Crystal record: Al3B4N4P3 (Imm2)

The starting structure is that of BN (F-43m), with 3/7 of the B replaced by Al and 3/7 of the N replaced by P in one ordered arrangement.

VASP relaxed the cell in r2SCAN+rVV10, with PBE PAW potentials (B, N, Al, P), a 520 eV cutoff, Gaussian smearing of 0.1 eV.

Computing times, on virtual CPUs of a shared Intel Xeon server
Method | k-points | One run
r2SCAN+rVV10 (VASP) | 10×10×10 | 3.8 min on 8 CPUs
OFR2 (VASP) | 10×10×10 | 3.8 min on 4 CPUs
HSE06 (VASP) | 6×6×6 | 1.8 h on 16 CPUs
One run is the wall time to compute the 14-atom cell from scratch, at fixed geometry with those k-points, plus any analysis of its bands, orbitals and charges, which differs between methods.

The formation energy's elemental references include orthorhombic P. The density of states is a broadened average over interpolated bands, and can be 20% or more from the value at the Fermi level itself.

The crystal is orthorhombic (Imm2). Its primitive cell in POSCAR format:
Al3B4N4P3
1.0
0 -2.7924 0
-2.8001 0 0
1.4001 -1.3962 -19.2852
B N Al P
4 4 3 3
Direct
0.0353 0.9647 0.9294
0.2589 0.7411 0.4823
0.7137 0.2863 0.5725
0.5803 0.4197 0.8394
0.7807 0.7193 0.4385
0.2359 0.2641 0.5281
0.6912 0.8088 0.6176
0.5581 0.9419 0.8837
0.4475 0.5525 0.105
0.8124 0.1876 0.3752
0.16 0.84 0.6799
0.002 0.498 0.9959
0.3609 0.1391 0.2782
0.1129 0.3871 0.7742

Method | Formation energy (eV/atom) | Volume per atom (Å³) | Density of states within 0.4 eV of E_F (states/eV per atom)
r2SCAN+rVV10 | −0.444 | 10.77 | 0.12

It has no band gap in r2SCAN+rVV10. With 14×14×14 k-points in place of 10×10×10, r2SCAN+rVV10 gives a density of states within 0.4 eV of E_F of 0.14 states/eV per atom.